Relaxed structures: YSc7N8

Biaxial strain was applied to YSc7N8 in the (001) plane. Positive strain is tensile. Indices refer to the conventional cell of the ordered crystal (P2/m). On the cubic axes of the simpler crystal in which Sc and Y aren't told apart, (001) is of the type {111}. The atoms and the rest of the lattice relaxed, so that the only stress is the imposed one.

YSc7N8 (P2/m), -1.5% biaxial strain in the (001) plane, relaxed in PBEsol (Quantum ESPRESSO):
{"group": "P2/m", "cell": {"a": 5.453, "b": 3.147, "c": 10.663, "beta": 99.83}, "sites": [["N", "2m", 0.1268, 0, 0.3768], ["N", "2m", 0.3845, 0, 0.1292], ["N", "2n", 0.1306, 0.5, 0.8666], ["N", "2n", 0.3755, 0.5, 0.6225], ["Sc", "1e", 0.5, 0.5, 0], ["Sc", "1f", 0, 0.5, 0.5], ["Sc", "1g", 0.5, 0, 0.5], ["Sc", "2m", 0.2503, 0, 0.746], ["Sc", "2n", 0.2534, 0.5, 0.2548], ["Y", "1a", 0, 0, 0]]}

YSc7N8 (P2/m), -3% biaxial strain in the (001) plane, relaxed in PBEsol (Quantum ESPRESSO):
{"group": "P2/m", "cell": {"a": 5.37, "b": 3.099, "c": 10.731, "beta": 99.61}, "sites": [["N", "2m", 0.1267, 0, 0.3768], ["N", "2m", 0.3846, 0, 0.1291], ["N", "2n", 0.1302, 0.5, 0.8662], ["N", "2n", 0.3753, 0.5, 0.6224], ["Sc", "1e", 0.5, 0.5, 0], ["Sc", "1f", 0, 0.5, 0.5], ["Sc", "1g", 0.5, 0, 0.5], ["Sc", "2m", 0.2499, 0, 0.7457], ["Sc", "2n", 0.253, 0.5, 0.2545], ["Y", "1a", 0, 0, 0]]}

YSc7N8 (P2/m), -4.5% biaxial strain in the (001) plane, relaxed in PBEsol (Quantum ESPRESSO):
{"group": "P2/m", "cell": {"a": 5.287, "b": 3.051, "c": 10.802, "beta": 99.39}, "sites": [["N", "2m", 0.1267, 0, 0.3768], ["N", "2m", 0.3847, 0, 0.1291], ["N", "2n", 0.1298, 0.5, 0.8658], ["N", "2n", 0.3751, 0.5, 0.6224], ["Sc", "1e", 0.5, 0.5, 0], ["Sc", "1f", 0, 0.5, 0.5], ["Sc", "1g", 0.5, 0, 0.5], ["Sc", "2m", 0.2495, 0, 0.7454], ["Sc", "2n", 0.2528, 0.5, 0.2543], ["Y", "1a", 0, 0, 0]]}

YSc7N8 (P2/m), -4.5% biaxial strain in the (001) plane, other dimensions held, relaxed in PBEsol (Quantum ESPRESSO):
{"group": "P2/m", "cell": {"a": 5.287, "b": 3.051, "c": 10.58, "beta": 99.61}, "sites": [["N", "2m", 0.1267, 0, 0.3768], ["N", "2m", 0.385, 0, 0.1293], ["N", "2n", 0.1303, 0.5, 0.8658], ["N", "2n", 0.3752, 0.5, 0.6223], ["Sc", "1e", 0.5, 0.5, 0], ["Sc", "1f", 0, 0.5, 0.5], ["Sc", "1g", 0.5, 0, 0.5], ["Sc", "2m", 0.2497, 0, 0.7452], ["Sc", "2n", 0.2529, 0.5, 0.2544], ["Y", "1a", 0, 0, 0]]}
